Relaxed structures: Na2Ti2Sb2O

One point defect at a time was put into Na2Ti2Sb2O: Na vacancy; Sb interstitial. The perfect cell has 35 atoms. Its lattice was held, and the atoms relaxed.

A neutral Na vacancy in Na2Ti2Sb2O (I4/mmm), 35-atom cell, relaxed in PBEsol (VASP):
{"group": "I4", "cell": {"a": 9.143, "c": 16.73}, "sites": [["Na", "2a", 0, 0, 0.7178], ["Na", "8c", 0.0961, 0.3026, 0.5829], ["Na", "8c", 0.0993, 0.2901, 0.2117], ["O", "2a", 0, 0, 0.8954], ["O", "8c", 0.1001, 0.3002, 0.4018], ["Sb", "2a", 0, 0, 0.2845], ["Sb", "2a", 0, 0, 0.522], ["Sb", "8c", 0.0975, 0.2906, 0.0208], ["Sb", "8c", 0.0988, 0.3034, 0.7796], ["Ti", "4b", 0, 0.5, 0.4019], ["Ti", "8c", 0.0976, 0.7996, 0.8993], ["Ti", "8c", 0.101, 0.7983, 0.4019]]}

A neutral Sb interstitial in Na2Ti2Sb2O (I4/mmm), 35-atom cell, relaxed in PBEsol (VASP):
36
Lattice="-4.0889 -8.1778 0 8.1778 -4.0889 0 -2.0444 6.1333 8.3649" pbc="T T T"
O 2.068 -10.241 0.071
O -2.102 -6.158 0.075
Ti 4.071 -10.243 0.24
Sb -0.014 -8.2 1.909
Sb 4.027 -7.828 1.892
Sb 4.026 -4.211 1.906
Sb 0.028 -4.014 1.908
Sb 0.032 -0.389 1.894
Na 1.935 -6.098 3.141
Na 2.116 -2.127 3.137
Sb -4.129 -6.153 3.215
Na -2.06 -2.065 3.211
Na -1.363 -6.099 3.307
Na 5.378 -2.126 3.333
Na 4.037 -4.225 5.284
Na 0.019 -4.001 5.276
Na -4.157 -4.06 5.429
Na 0.036 -0.072 5.427
Na 4.072 -0.018 5.428
Sb 2.001 -6.08 6.346
Sb -2.061 -2.067 6.35
Sb 2.056 -2.142 6.345
Sb -2.152 1.934 6.291
Sb 2.12 2.113 6.286
O -0.044 0.002 8.19
O 4.072 -0.021 8.187
Ti 2.022 0.1 8.162
Ti -0.018 2.023 8.228
Ti -2.055 3.948 8.167
O 0.011 4.043 8.192
Ti -4.102 -2.096 8.309
Ti -0.02 -2.035 8.306
Ti -2.109 0.016 8.335
Ti 2.076 4.026 8.335
Ti 3.981 -2.053 8.356
Ti 4.165 2.008 8.356
